Relaxed structures from a DFT study of interstitial H in Ga2O3 (C2/m)

They can include metastable forms, forms that only their symmetry keeps from distorting, and reference structures, such as a clean host or a free molecule. Many lattices were held, and may come from another functional.

A supercell with the defect (36 Ga, 1 H and 54 O atoms, charge +1), relaxed in r2SCAN:
91
Lattice="0 9.1397 0 7.5287 4.5699 -5.651 -10.8849 0 -5.6579" pbc="T T T"
O -3.641 6.094 -9.923
O -3.649 9.139 -9.936
O -3.641 12.184 -9.923
Ga -2.645 4.569 -9.633
Ga -2.648 7.619 -9.634
Ga -2.647 10.66 -9.634
O -5.922 4.571 -9.112
O 0.209 6.083 -9.12
O -5.931 7.618 -9.108
O 0.218 9.141 -9.1
O -5.931 10.663 -9.107
O 0.21 12.198 -9.12
O -2.175 4.569 -7.852
O -2.166 7.613 -7.856
O -2.166 10.665 -7.856
Ga 0.6 6.157 -7.358
Ga 0.599 12.122 -7.358
Ga -5.456 4.57 -7.333
Ga -5.45 7.62 -7.333
Ga 0.684 9.14 -7.322
Ga -5.45 10.66 -7.332
O -4.461 3.047 -7.039
O -4.461 6.094 -7.039
O 1.671 7.609 -7.033
O -4.451 9.14 -7.023
O 1.671 10.671 -7.032
O 1.588 4.57 -6.859
Ga -8.675 1.522 -6.701
Ga -2.562 3.045 -6.699
Ga -8.68 4.57 -6.684
Ga 3.705 4.57 -6.709
Ga -2.562 6.094 -6.699
Ga -8.675 7.618 -6.701
Ga 3.591 7.618 -6.698
Ga -2.537 9.139 -6.7
Ga 3.591 10.661 -6.699
O -6.785 1.523 -6.018
O -0.663 3.051 -5.999
O -6.784 4.57 -6.014
O 5.53 4.57 -6.01
O -0.663 6.089 -5.999
O -6.785 7.618 -6.018
O 5.486 7.614 -6.011
O -0.645 9.14 -6.002
O 5.486 10.666 -6.011
H 1.402 4.57 -5.799
O -8.843 3.049 -5.301
O -2.73 4.57 -5.291
O -8.843 6.091 -5.3
O 3.437 6.078 -5.309
O -2.709 7.617 -5.293
O -8.847 9.14 -5.305
O 3.424 9.14 -5.304
O -2.709 10.662 -5.293
O 3.437 12.201 -5.308
Ga -6.954 3.055 -4.624
Ga -0.879 4.571 -4.583
Ga -6.954 6.088 -4.624
Ga 5.341 6.098 -4.599
Ga -0.815 7.621 -4.6
Ga -6.955 9.141 -4.647
Ga 5.321 9.14 -4.608
Ga -0.816 10.659 -4.6
Ga 5.341 12.182 -4.599
O 1.152 4.57 -4.436
O -5.053 3.041 -4.277
O -5.053 6.098 -4.276
O 1.103 7.611 -4.276
O 1.103 10.669 -4.277
O -5.065 9.14 -4.227
Ga -4.053 1.523 -3.999
Ga 2.135 3.019 -3.965
Ga -4.072 4.57 -3.983
Ga 2.135 6.122 -3.964
Ga -4.053 7.617 -3.999
Ga 2.094 9.14 -3.985
O -1.154 3.05 -3.441
O -1.154 6.091 -3.44
O -1.168 9.14 -3.438
O -3.609 1.514 -2.21
O 2.57 3.057 -2.2
O -3.588 4.569 -2.21
O 2.57 6.082 -2.2
O -3.609 7.625 -2.21
O 2.563 9.139 -2.208
Ga -0.698 3.047 -1.656
Ga -0.698 6.094 -1.656
Ga -0.659 9.14 -1.671
O 0.308 1.533 -1.378
O 0.308 4.57 -1.415
O 0.308 7.608 -1.378

A supercell with the defect (64 Ga, 1 H and 96 O atoms, charge +1), relaxed in r2SCAN:
161
Lattice="0 -12.1863 0 10.8849 0 5.6579 -2.7817 -6.0931 11.3065" pbc="T T T"
O -0.282 -10.662 1.385
O -0.296 -7.62 1.381
O -0.296 -4.566 1.381
O -0.282 -1.524 1.385
Ga 0.715 -12.186 1.672
Ga 0.712 -9.136 1.669
Ga 0.699 -6.093 1.667
Ga 0.712 -3.05 1.669
O 3.572 -10.673 2.186
O 3.576 -7.619 2.208
O 3.576 -4.567 2.208
O 3.572 -1.514 2.186
O 1.189 -9.145 3.449
O 1.176 -6.093 3.444
O 1.189 -3.04 3.449
O 1.178 -12.186 3.456
Ga 3.959 -10.596 3.948
Ga 3.959 -1.593 3.948
Ga 4.043 -7.605 3.986
Ga 4.043 -4.582 3.986
O 5.027 -9.143 4.277
O 5.047 -6.093 4.28
O 5.027 -3.044 4.277
O 4.943 -12.187 4.448
Ga 0.791 -13.712 4.61
Ga 7.06 -12.185 4.604
Ga 0.791 -10.66 4.61
Ga 6.947 -9.137 4.615
Ga 0.816 -7.616 4.604
Ga 6.958 -6.093 4.612
Ga 0.816 -4.57 4.604
Ga 6.948 -3.049 4.615
O 2.694 -13.703 5.305
O 8.887 -12.186 5.299
O 2.695 -10.67 5.305
O 8.842 -9.149 5.3
O 2.709 -7.619 5.299
O 8.842 -6.093 5.304
O 2.709 -4.567 5.299
O 8.842 -3.037 5.3
H 4.758 -12.187 5.509
O 0.625 -12.186 6.018
O 6.792 -10.68 6.004
O 0.648 -9.144 6.013
O 6.784 -7.622 6.013
O 0.65 -6.093 6.008
O 6.784 -4.564 6.013
O 0.648 -3.042 6.012
O 6.792 -1.506 6.004
Ga 2.479 -12.187 6.72
Ga 8.699 -10.657 6.711
Ga 2.541 -9.134 6.703
Ga 8.677 -7.617 6.708
Ga 2.538 -6.093 6.699
Ga 8.677 -4.571 6.708
Ga 2.54 -3.053 6.703
Ga 8.699 -1.53 6.711
O 4.512 -12.187 6.872
O -1.696 -13.716 7.032
O -1.697 -10.656 7.032
O 4.461 -9.144 7.031
O -1.687 -7.615 7.033
O 4.449 -6.094 7.035
O -1.687 -4.571 7.033
O 4.46 -3.043 7.031
Ga -0.692 -15.235 7.322
Ga 5.489 -13.741 7.347
Ga -0.72 -12.186 7.328
Ga 5.489 -10.634 7.347
Ga -0.692 -9.138 7.322
Ga 5.449 -7.612 7.326
Ga -0.686 -6.093 7.318
Ga 5.449 -4.575 7.326
O 2.215 -13.706 7.862
O 8.321 -12.186 7.857
O 2.215 -10.667 7.862
O 8.308 -9.143 7.865
O 2.189 -7.617 7.861
O 8.317 -6.093 7.867
O 2.189 -4.57 7.861
O 8.308 -3.044 7.865
O -0.207 -15.226 9.096
O 5.918 -13.7 9.113
O -0.215 -12.186 9.095
O 5.918 -10.672 9.113
O -0.207 -9.145 9.096
O 5.916 -7.618 9.104
O -0.216 -6.093 9.096
O 5.916 -4.567 9.104
Ga 2.658 -13.711 9.649
Ga 8.777 -12.186 9.641
Ga 2.658 -10.661 9.649
Ga 8.782 -9.136 9.645
Ga 2.662 -7.615 9.635
Ga 8.794 -6.093 9.645
Ga 2.662 -4.571 9.635
Ga 8.781 -3.05 9.644
O 3.654 -15.233 9.932
O 9.776 -13.71 9.929
O 3.663 -12.186 9.891
O 9.776 -10.663 9.929
O 3.654 -9.139 9.932
O 9.79 -7.619 9.93
O 9.789 -4.567 9.93
O 3.65 -6.093 9.951
Ga -0.569 -16.751 10.252
Ga 5.561 -15.237 10.273
Ga -0.578 -13.707 10.257
Ga 5.56 -12.186 10.291
Ga -0.578 -10.665 10.257
Ga 5.561 -9.135 10.273
Ga -0.569 -7.621 10.251
Ga 5.568 -6.093 10.262
O 1.323 -16.755 10.946
O 1.319 -13.705 10.95
O 1.319 -10.666 10.95
O 1.324 -7.617 10.946
O 7.447 -15.234 10.957
O 7.449 -12.186 10.96
O 7.447 -9.138 10.957
O 7.455 -6.093 10.956
O -0.735 -15.23 11.661
O 5.389 -13.71 11.669
O -0.743 -12.186 11.662
O 5.389 -10.662 11.669
O -0.735 -9.142 11.661
O 5.392 -7.612 11.669
O -0.74 -6.093 11.656
O 5.392 -4.574 11.669
Ga 1.153 -15.222 12.335
Ga 1.153 -9.15 12.335
Ga 1.151 -6.093 12.313
Ga 7.28 -13.714 12.365
Ga 1.144 -12.186 12.356
Ga 7.279 -10.66 12.365
Ga 7.287 -7.615 12.361
Ga 7.287 -4.572 12.361
O 3.058 -15.233 12.688
O 3.061 -12.186 12.675
O 3.057 -9.139 12.688
O 3.041 -6.093 12.74
Ga 4.053 -16.755 12.967
Ga 4.053 -13.709 12.982
Ga 4.053 -10.664 12.982
Ga 4.054 -7.618 12.967
O 6.917 -15.239 13.522
O 6.923 -12.187 13.522
O 6.917 -9.135 13.522
O 6.925 -6.094 13.526
O 4.484 -16.766 14.759
O 4.52 -13.714 14.759
O 4.52 -10.658 14.759
O 4.484 -7.605 14.759
Ga 7.4 -15.23 15.297
Ga 7.397 -12.186 15.299
Ga 7.4 -9.142 15.297
Ga 7.445 -6.093 15.288
O 8.41 -16.745 15.586
O 8.396 -13.708 15.586
O 8.396 -10.664 15.586
O 8.41 -7.627 15.586

A supercell with the defect (36 Ga, 1 H and 54 O atoms, charge +1), relaxed in HSE06:
91
Lattice="0 9.1259 0 7.529 4.563 -5.6313 -10.8985 0 -5.6559" pbc="T T T"
O -3.651 6.086 -9.91
O -3.66 9.125 -9.921
O -3.651 12.165 -9.909
Ga -2.666 4.563 -9.618
Ga -2.667 7.608 -9.62
Ga -2.667 10.643 -9.62
O -5.913 4.563 -9.093
O 0.219 6.074 -9.093
O -5.924 7.607 -9.088
O 0.228 9.126 -9.074
O -5.924 10.646 -9.088
O 0.219 12.179 -9.093
O -2.208 4.563 -7.841
O -2.198 7.602 -7.845
O -2.198 10.649 -7.845
Ga -5.46 4.563 -7.317
Ga 0.598 6.151 -7.337
Ga -5.454 7.609 -7.316
Ga 0.685 9.126 -7.3
Ga -5.454 10.644 -7.316
Ga 0.598 12.102 -7.337
O -4.474 3.041 -7.021
O -4.474 6.085 -7.022
O 1.662 7.598 -7.011
O -4.465 9.126 -7.008
O 1.662 10.655 -7.01
O 1.576 4.564 -6.841
Ga -8.689 1.52 -6.698
Ga -2.574 3.04 -6.69
Ga -8.694 4.563 -6.681
Ga 3.712 4.563 -6.69
Ga -2.574 6.086 -6.69
Ga -8.689 7.606 -6.698
Ga 3.586 7.606 -6.682
Ga -2.547 9.126 -6.69
Ga 3.586 10.646 -6.682
O -6.8 1.52 -6.02
O -0.675 3.046 -5.996
O -6.797 4.563 -6.015
O 5.53 4.563 -6
O -0.675 6.081 -5.996
O -6.8 7.606 -6.02
O 5.482 7.602 -6.001
O -0.655 9.126 -5.998
O 5.482 10.651 -6.002
H 1.397 4.563 -5.793
O -8.853 3.045 -5.288
O -2.737 4.563 -5.271
O -8.853 6.081 -5.288
O 3.438 6.068 -5.284
O -2.716 7.605 -5.273
O -8.858 9.126 -5.293
O 3.423 9.126 -5.279
O -2.716 10.646 -5.274
O 3.438 12.183 -5.284
Ga -6.964 3.049 -4.618
Ga -0.889 4.563 -4.572
Ga -6.964 6.077 -4.618
Ga 5.343 6.09 -4.578
Ga -0.821 7.609 -4.588
Ga -6.966 9.126 -4.64
Ga 5.321 9.126 -4.589
Ga -0.821 10.643 -4.588
Ga 5.343 12.162 -4.578
O 1.15 4.563 -4.425
O -5.06 3.036 -4.275
O -5.06 6.089 -4.275
O 1.101 7.599 -4.27
O 1.101 10.652 -4.27
O -5.071 9.126 -4.234
Ga -4.07 1.52 -3.997
Ga 2.123 3.014 -3.959
Ga -4.09 4.563 -3.981
Ga 2.123 6.111 -3.959
Ga -4.07 7.606 -3.997
Ga 2.083 9.126 -3.979
O -1.139 3.046 -3.43
O -1.138 6.08 -3.43
O -1.152 9.126 -3.427
O -3.636 1.51 -2.211
O 2.549 3.053 -2.199
O -3.615 4.563 -2.211
O 2.549 6.073 -2.198
O -3.636 7.616 -2.211
O 2.541 9.126 -2.205
Ga -0.65 9.126 -1.664
Ga -0.693 3.043 -1.649
Ga -0.693 6.084 -1.649
O 0.305 1.531 -1.37
O 0.302 4.563 -1.401
O 0.305 7.596 -1.37

A supercell with the defect (36 Ga, 1 H and 54 O atoms, charge +1), relaxed in PBEsol:
91
Lattice="0 9.148 0 7.5225 4.574 -5.6366 -10.8866 0 -5.6577" pbc="T T T"
O -3.65 6.099 -9.913
O -3.658 9.147 -9.929
O -3.65 12.195 -9.913
Ga -2.659 4.573 -9.62
Ga -2.663 7.626 -9.622
Ga -2.663 10.669 -9.621
O -5.94 4.575 -9.104
O 0.194 6.088 -9.099
O -5.948 7.624 -9.099
O 0.201 9.149 -9.086
O -5.948 10.674 -9.098
O 0.195 12.21 -9.099
O -2.179 4.573 -7.844
O -2.171 7.622 -7.849
O -2.17 10.672 -7.849
Ga -5.46 4.575 -7.327
Ga 0.619 6.144 -7.339
Ga -5.456 7.627 -7.326
Ga 0.681 9.149 -7.312
Ga -5.456 10.67 -7.326
Ga 0.619 12.152 -7.339
O -4.469 3.049 -7.035
O -4.469 6.101 -7.035
O 1.666 7.618 -7.022
O -4.461 9.149 -7.019
O 1.666 10.68 -7.022
O 1.597 4.575 -6.838
Ga -8.681 1.52 -6.698
Ga -2.567 3.045 -6.701
Ga -8.682 4.573 -6.676
Ga 3.678 4.573 -6.708
Ga -2.567 6.101 -6.7
Ga -8.681 7.627 -6.697
Ga 3.586 7.626 -6.694
Ga -2.544 9.147 -6.696
Ga 3.586 10.67 -6.694
O -6.791 1.523 -6.012
O -0.667 3.057 -5.991
O -6.788 4.574 -6.008
O 5.514 4.574 -6
O -0.667 6.091 -5.991
O -6.791 7.624 -6.012
O 5.482 7.622 -5.999
O -0.65 9.148 -5.994
O 5.482 10.673 -5.999
H 1.384 4.574 -5.647
O -8.85 3.051 -5.299
O -2.746 4.574 -5.29
O -8.85 6.098 -5.299
O 3.435 6.091 -5.299
O -2.714 7.623 -5.29
O -8.853 9.148 -5.303
O 3.418 9.148 -5.295
O -2.714 10.674 -5.291
O 3.435 12.206 -5.299
Ga -6.96 3.054 -4.614
Ga -0.909 4.575 -4.582
Ga -6.96 6.095 -4.614
Ga 5.335 6.103 -4.589
Ga -0.819 7.627 -4.596
Ga -6.959 9.149 -4.635
Ga 5.312 9.149 -4.594
Ga -0.819 10.67 -4.596
Ga 5.335 12.195 -4.589
O 1.17 4.574 -4.451
O -5.058 3.042 -4.275
O -5.058 6.105 -4.275
O 1.101 7.616 -4.268
O 1.101 10.679 -4.268
O -5.066 9.148 -4.225
Ga -4.059 1.524 -3.998
Ga 2.148 3.004 -3.951
Ga -4.089 4.574 -3.981
Ga 2.148 6.143 -3.951
Ga -4.059 7.624 -3.998
Ga 2.087 9.148 -3.978
O -1.156 3.056 -3.439
O -1.156 6.094 -3.439
O -1.175 9.149 -3.438
O -3.599 1.518 -2.214
O 2.573 3.06 -2.191
O -3.58 4.573 -2.215
O 2.573 6.086 -2.191
O -3.599 7.628 -2.214
O 2.567 9.147 -2.204
Ga -0.696 3.05 -1.656
Ga -0.695 6.099 -1.656
Ga -0.666 9.148 -1.672
O 0.303 1.532 -1.378
O 0.311 4.574 -1.427
O 0.303 7.617 -1.378
